Relaxed structures: Zn2SSe

A uniaxial stress strained Zn2SSe along [0001]. Positive strain is tensile. The atoms and the rest of the lattice relaxed, so that the only stress is the imposed one.

Zn2SSe (P3m1), -1% uniaxial strain along [0001], relaxed in PBEsol (VASP):
{"group": "P3m1", "cell": {"a": 3.895, "c": 18.899}, "sites": [["S", "1a", 0, 0, 0.459], ["S", "1b", "1/3", "2/3", 0.6192], ["S", "1c", "2/3", "1/3", 0.2994], ["Se", "1a", 0, 0, 0.7845], ["Se", "1b", "1/3", "2/3", 0.1316], ["Se", "1c", "2/3", "1/3", 0.9578], ["Zn", "1a", 0, 0, 0.3362], ["Zn", "1a", 0, 0, 0.6558], ["Zn", "1b", "1/3", "2/3", 0.0032], ["Zn", "1b", "1/3", "2/3", 0.4963], ["Zn", "1c", "2/3", "1/3", 0.1773], ["Zn", "1c", "2/3", "1/3", 0.8297]]}

Zn2SSe (P3m1), -0.5% uniaxial strain along [0001], relaxed in PBEsol (VASP):
{"group": "P3m1", "cell": {"a": 3.89, "c": 18.995}, "sites": [["S", "1a", 0, 0, 0.4587], ["S", "1b", "1/3", "2/3", 0.6189], ["S", "1c", "2/3", "1/3", 0.2992], ["Se", "1a", 0, 0, 0.7843], ["Se", "1b", "1/3", "2/3", 0.1315], ["Se", "1c", "2/3", "1/3", 0.9577], ["Zn", "1a", 0, 0, 0.3365], ["Zn", "1a", 0, 0, 0.656], ["Zn", "1b", "1/3", "2/3", 0.0035], ["Zn", "1b", "1/3", "2/3", 0.4964], ["Zn", "1c", "2/3", "1/3", 0.1775], ["Zn", "1c", "2/3", "1/3", 0.8299]]}

Zn2SSe (P3m1), +0.5% uniaxial strain along [0001], relaxed in PBEsol (VASP):
{"group": "P3m1", "cell": {"a": 3.881, "c": 19.186}, "sites": [["S", "1a", 0, 0, 0.4584], ["S", "1b", "1/3", "2/3", 0.6186], ["S", "1c", "2/3", "1/3", 0.2988], ["Se", "1a", 0, 0, 0.784], ["Se", "1b", "1/3", "2/3", 0.1311], ["Se", "1c", "2/3", "1/3", 0.9573], ["Zn", "1a", 0, 0, 0.3368], ["Zn", "1a", 0, 0, 0.6564], ["Zn", "1b", "1/3", "2/3", 0.0038], ["Zn", "1b", "1/3", "2/3", 0.4968], ["Zn", "1c", "2/3", "1/3", 0.1778], ["Zn", "1c", "2/3", "1/3", 0.8303]]}

Zn2SSe (P3m1), +1% uniaxial strain along [0001], relaxed in PBEsol (VASP):
{"group": "P3m1", "cell": {"a": 3.876, "c": 19.281}, "sites": [["S", "1a", 0, 0, 0.4582], ["S", "1b", "1/3", "2/3", 0.6184], ["S", "1c", "2/3", "1/3", 0.2985], ["Se", "1a", 0, 0, 0.7838], ["Se", "1b", "1/3", "2/3", 0.1309], ["Se", "1c", "2/3", "1/3", 0.9572], ["Zn", "1a", 0, 0, 0.337], ["Zn", "1a", 0, 0, 0.6567], ["Zn", "1b", "1/3", "2/3", 0.0039], ["Zn", "1b", "1/3", "2/3", 0.497], ["Zn", "1c", "2/3", "1/3", 0.1779], ["Zn", "1c", "2/3", "1/3", 0.8305]]}

Zn2SSe (P3m1), +1% uniaxial strain along [0001], other dimensions held, relaxed in PBEsol (VASP):
{"group": "P3m1", "cell": {"a": 3.885, "c": 19.281}, "sites": [["S", "1a", 0, 0, 0.4583], ["S", "1b", "1/3", "2/3", 0.6185], ["S", "1c", "2/3", "1/3", 0.2986], ["Se", "1a", 0, 0, 0.7839], ["Se", "1b", "1/3", "2/3", 0.131], ["Se", "1c", "2/3", "1/3", 0.9572], ["Zn", "1a", 0, 0, 0.3369], ["Zn", "1a", 0, 0, 0.6566], ["Zn", "1b", "1/3", "2/3", 0.0038], ["Zn", "1b", "1/3", "2/3", 0.4969], ["Zn", "1c", "2/3", "1/3", 0.1778], ["Zn", "1c", "2/3", "1/3", 0.8304]]}
